Relaxed structures: Sn3S3Se2Te

Biaxial strain was applied to Sn3S3Se2Te in the (0001) plane. Positive strain is tensile. Indices refer to the conventional cell of the ordered crystal (P3m1). The atoms and the rest of the lattice relaxed, so that the only stress is the imposed one.

Sn3S3Se2Te (P3m1), -1.6% biaxial strain in the (0001) plane, relaxed in r2SCAN+D3(BJ) (VASP):
{"group": "P3m1", "cell": {"a": 3.718, "c": 18.834}, "sites": [["S", "1a", 0, 0, 0.255], ["S", "1c", "2/3", "1/3", 0.0972], ["S", "1c", "2/3", "1/3", 0.4083], ["Se", "1a", 0, 0, 0.5711], ["Se", "1c", "2/3", "1/3", 0.7423], ["Sn", "1b", "1/3", "2/3", 0.0205], ["Sn", "1b", "1/3", "2/3", 0.3316], ["Sn", "1b", "1/3", "2/3", 0.6563], ["Te", "1a", 0, 0, 0.9178]]}

Sn3S3Se2Te (P3m1), -1.6% biaxial strain in the (0001) plane, relaxed in rev-vdW-DF2 (VASP):
{"group": "P3m1", "cell": {"a": 3.743, "c": 18.552}, "sites": [["S", "1a", 0, 0, 0.2524], ["S", "1c", "2/3", "1/3", 0.1003], ["S", "1c", "2/3", "1/3", 0.4108], ["Se", "1a", 0, 0, 0.5683], ["Se", "1c", "2/3", "1/3", 0.7457], ["Sn", "1b", "1/3", "2/3", 0.0211], ["Sn", "1b", "1/3", "2/3", 0.3316], ["Sn", "1b", "1/3", "2/3", 0.6564], ["Te", "1a", 0, 0, 0.9135]]}

Sn3S3Se2Te (P3m1), -0.8% biaxial strain in the (0001) plane, relaxed in r2SCAN+D3(BJ) (VASP):
{"group": "P3m1", "cell": {"a": 3.748, "c": 18.722}, "sites": [["S", "1a", 0, 0, 0.255], ["S", "1c", "2/3", "1/3", 0.0974], ["S", "1c", "2/3", "1/3", 0.4081], ["Se", "1a", 0, 0, 0.5709], ["Se", "1c", "2/3", "1/3", 0.7421], ["Sn", "1b", "1/3", "2/3", 0.0207], ["Sn", "1b", "1/3", "2/3", 0.3314], ["Sn", "1b", "1/3", "2/3", 0.6561], ["Te", "1a", 0, 0, 0.9183]]}

Sn3S3Se2Te (P3m1), -0.8% biaxial strain in the (0001) plane, relaxed in rev-vdW-DF2 (VASP):
{"group": "P3m1", "cell": {"a": 3.774, "c": 18.434}, "sites": [["S", "1a", 0, 0, 0.2525], ["S", "1c", "2/3", "1/3", 0.1006], ["S", "1c", "2/3", "1/3", 0.4107], ["Se", "1a", 0, 0, 0.5678], ["Se", "1c", "2/3", "1/3", 0.7451], ["Sn", "1b", "1/3", "2/3", 0.0214], ["Sn", "1b", "1/3", "2/3", 0.3316], ["Sn", "1b", "1/3", "2/3", 0.6559], ["Te", "1a", 0, 0, 0.9144]]}

Sn3S3Se2Te (P3m1), +0.8% biaxial strain in the (0001) plane, relaxed in r2SCAN+D3(BJ) (VASP):
{"group": "P3m1", "cell": {"a": 3.809, "c": 18.465}, "sites": [["S", "1a", 0, 0, 0.255], ["S", "1c", "2/3", "1/3", 0.0982], ["S", "1c", "2/3", "1/3", 0.4078], ["Se", "1a", 0, 0, 0.5702], ["Se", "1c", "2/3", "1/3", 0.7416], ["Sn", "1b", "1/3", "2/3", 0.0212], ["Sn", "1b", "1/3", "2/3", 0.3312], ["Sn", "1b", "1/3", "2/3", 0.6556], ["Te", "1a", 0, 0, 0.9191]]}

Sn3S3Se2Te (P3m1), +0.8% biaxial strain in the (0001) plane, relaxed in rev-vdW-DF2 (VASP):
{"group": "P3m1", "cell": {"a": 3.835, "c": 18.144}, "sites": [["S", "1a", 0, 0, 0.2525], ["S", "1c", "2/3", "1/3", 0.1019], ["S", "1c", "2/3", "1/3", 0.4108], ["Se", "1a", 0, 0, 0.5663], ["Se", "1c", "2/3", "1/3", 0.7443], ["Sn", "1b", "1/3", "2/3", 0.0225], ["Sn", "1b", "1/3", "2/3", 0.3315], ["Sn", "1b", "1/3", "2/3", 0.6547], ["Te", "1a", 0, 0, 0.9154]]}

Sn3S3Se2Te (P3m1), +1.6% biaxial strain in the (0001) plane, relaxed in r2SCAN+D3(BJ) (VASP):
{"group": "P3m1", "cell": {"a": 3.839, "c": 18.311}, "sites": [["S", "1a", 0, 0, 0.2547], ["S", "1c", "2/3", "1/3", 0.0986], ["S", "1c", "2/3", "1/3", 0.4076], ["Se", "1a", 0, 0, 0.57], ["Se", "1c", "2/3", "1/3", 0.7417], ["Sn", "1b", "1/3", "2/3", 0.0213], ["Sn", "1b", "1/3", "2/3", 0.331], ["Sn", "1b", "1/3", "2/3", 0.6555], ["Te", "1a", 0, 0, 0.9197]]}

Sn3S3Se2Te (P3m1), +1.6% biaxial strain in the (0001) plane, relaxed in rev-vdW-DF2 (VASP):
{"group": "P3m1", "cell": {"a": 3.865, "c": 17.976}, "sites": [["S", "1a", 0, 0, 0.2524], ["S", "1c", "2/3", "1/3", 0.1028], ["S", "1c", "2/3", "1/3", 0.4109], ["Se", "1a", 0, 0, 0.5654], ["Se", "1c", "2/3", "1/3", 0.744], ["Sn", "1b", "1/3", "2/3", 0.0232], ["Sn", "1b", "1/3", "2/3", 0.3315], ["Sn", "1b", "1/3", "2/3", 0.6541], ["Te", "1a", 0, 0, 0.9157]]}

Sn3S3Se2Te (P3m1), +1.6% biaxial strain in the (0001) plane, other dimensions held, relaxed in r2SCAN+D3(BJ) (VASP):
{"group": "P3m1", "cell": {"a": 3.839, "c": 18.603}, "sites": [["S", "1a", 0, 0, 0.256], ["S", "1c", "2/3", "1/3", 0.0973], ["S", "1c", "2/3", "1/3", 0.4067], ["Se", "1a", 0, 0, 0.5711], ["Se", "1c", "2/3", "1/3", 0.7403], ["Sn", "1b", "1/3", "2/3", 0.0212], ["Sn", "1b", "1/3", "2/3", 0.3312], ["Sn", "1b", "1/3", "2/3", 0.6554], ["Te", "1a", 0, 0, 0.9208]]}

Sn3S3Se2Te (P3m1), +1.6% biaxial strain in the (0001) plane, other dimensions held, relaxed in rev-vdW-DF2 (VASP):
{"group": "P3m1", "cell": {"a": 3.865, "c": 18.297}, "sites": [["S", "1a", 0, 0, 0.2537], ["S", "1c", "2/3", "1/3", 0.1009], ["S", "1c", "2/3", "1/3", 0.4098], ["Se", "1a", 0, 0, 0.5673], ["Se", "1c", "2/3", "1/3", 0.743], ["Sn", "1b", "1/3", "2/3", 0.0225], ["Sn", "1b", "1/3", "2/3", 0.3316], ["Sn", "1b", "1/3", "2/3", 0.6546], ["Te", "1a", 0, 0, 0.9168]]}
